Relaxed structures: WTi3Si2Ge2

In WTi3Si2Ge2, every Ge atom was replaced by V or Ta. Each began in the structure of WTi3Si2Ge2, and the atoms and the lattice relaxed within its symmetry.

WTi3Si2Ge2 (Pm), relaxed in PBEsol:
{"group": "Pm", "cell": {"a": 4.904, "b": 2.996, "c": 8.188, "beta": 90.0}, "sites": [["Ge", "1a", 0.629, 0, 0.2543], ["Ge", "1b", 0.1302, 0.5, 0.25], ["Si", "1a", 0.6279, 0, 0.7451], ["Si", "1b", 0.1286, 0.5, 0.75], ["Ti", "1a", 0.971, 0, 0.9951], ["Ti", "1a", 0.974, 0, 0.504], ["Ti", "1b", 0.474, 0.5, 0.9951], ["W", "1b", 0.4714, 0.5, 0.5064]]}
